Relaxed structures: TiNiPt2Al2

Superlattices of TiNiPt2Al2 and TiNiPt2Ga2 were built with (001) interfaces. Each has n planes of Al and then n of Ga, and n was varied. Indices refer to the conventional cell of the ordered crystal (Amm2). Each stands free: its atoms and lattice relaxed, so the two kinds of layer share one in-plane lattice. The two pure crystals are given unstrained, in the same structure.

TiNiPt2Al2 (Amm2), relaxed in PBEsol:
{"group": "Amm2", "cell": {"a": 3.906, "b": 3.852, "c": 11.139}, "sites": [["Al", "2a", 0, 0, 0.5058], ["Al", "2b", 0.5, 0, 0.01], ["Ni", "2a", 0, 0, 0.1544], ["Pt", "2b", 0.5, 0, 0.3468], ["Pt", "2b", 0.5, 0, 0.6649], ["Ti", "2a", 0, 0, 0.818]]}

TiNiPt2AlGa (Pmm2), 1 + 1 superlattice, relaxed in PBEsol:
{"group": "Pmm2", "cell": {"a": 3.864, "b": 3.895, "c": 11.171}, "sites": [["Al", "1a", 0, 0, 0.4938], ["Al", "1d", 0.5, 0.5, 0.4892], ["Ga", "1b", 0, 0.5, 0.9909], ["Ga", "1c", 0.5, 0, 0.9975], ["Ni", "1a", 0, 0, 0.8456], ["Ni", "1c", 0.5, 0, 0.3441], ["Pt", "1b", 0, 0.5, 0.3358], ["Pt", "1b", 0, 0.5, 0.6524], ["Pt", "1d", 0.5, 0.5, 0.158], ["Pt", "1d", 0.5, 0.5, 0.8302], ["Ti", "1a", 0, 0, 0.1801], ["Ti", "1c", 0.5, 0, 0.6824]]}

TiNiPt2AlGa (Pmm2), 2 + 2 superlattice, relaxed in r2SCAN:
{"group": "Pmm2", "cell": {"a": 3.871, "b": 3.915, "c": 22.465}, "sites": [["Al", "1a", 0, 0, 0.247], ["Al", "1b", 0, 0.5, 0.4939], ["Al", "1c", 0.5, 0, 0.4963], ["Al", "1d", 0.5, 0.5, 0.2448], ["Ga", "1a", 0, 0, 0.7483], ["Ga", "1b", 0, 0.5, 0.9956], ["Ga", "1c", 0.5, 0, 0.9991], ["Ga", "1d", 0.5, 0.5, 0.7447], ["Ni", "1a", 0, 0, 0.423], ["Ni", "1a", 0, 0, 0.9243], ["Ni", "1c", 0.5, 0, 0.1741], ["Ni", "1c", 0.5, 0, 0.6734], ["Pt", "1b", 0, 0.5, 0.1686], ["Pt", "1b", 0, 0.5, 0.3255], ["Pt", "1b", 0, 0.5, 0.6645], ["Pt", "1b", 0, 0.5, 0.8279], ["Pt", "1d", 0.5, 0.5, 0.0788], ["Pt", "1d", 0.5, 0.5, 0.4175], ["Pt", "1d", 0.5, 0.5, 0.5747], ["Pt", "1d", 0.5, 0.5, 0.9158], ["Ti", "1a", 0, 0, 0.0905], ["Ti", "1a", 0, 0, 0.5906], ["Ti", "1c", 0.5, 0, 0.3407], ["Ti", "1c", 0.5, 0, 0.8405]]}

TiNiPt2AlGa (Pmm2), 2 + 2 superlattice, relaxed in PBEsol:
{"group": "Pmm2", "cell": {"a": 3.862, "b": 3.898, "c": 22.335}, "sites": [["Al", "1a", 0, 0, 0.2471], ["Al", "1b", 0, 0.5, 0.4944], ["Al", "1c", 0.5, 0, 0.4966], ["Al", "1d", 0.5, 0.5, 0.2449], ["Ga", "1a", 0, 0, 0.7485], ["Ga", "1b", 0, 0.5, 0.9957], ["Ga", "1c", 0.5, 0, 0.9991], ["Ga", "1d", 0.5, 0.5, 0.7451], ["Ni", "1a", 0, 0, 0.4219], ["Ni", "1a", 0, 0, 0.9229], ["Ni", "1c", 0.5, 0, 0.1728], ["Ni", "1c", 0.5, 0, 0.6722], ["Pt", "1b", 0, 0.5, 0.1681], ["Pt", "1b", 0, 0.5, 0.3264], ["Pt", "1b", 0, 0.5, 0.6648], ["Pt", "1b", 0, 0.5, 0.8287], ["Pt", "1d", 0.5, 0.5, 0.0793], ["Pt", "1d", 0.5, 0.5, 0.4172], ["Pt", "1d", 0.5, 0.5, 0.5759], ["Pt", "1d", 0.5, 0.5, 0.9158], ["Ti", "1a", 0, 0, 0.0904], ["Ti", "1a", 0, 0, 0.5908], ["Ti", "1c", 0.5, 0, 0.3408], ["Ti", "1c", 0.5, 0, 0.8406]]}

TiNiPt2Ga2 (Amm2), relaxed in PBEsol:
{"group": "Amm2", "cell": {"a": 3.886, "b": 3.874, "c": 11.197}, "sites": [["Ga", "2a", 0, 0, 0.503], ["Ga", "2b", 0.5, 0, 0.0099], ["Ni", "2a", 0, 0, 0.1557], ["Pt", "2b", 0.5, 0, 0.3429], ["Pt", "2b", 0.5, 0, 0.669], ["Ti", "2a", 0, 0, 0.8195]]}
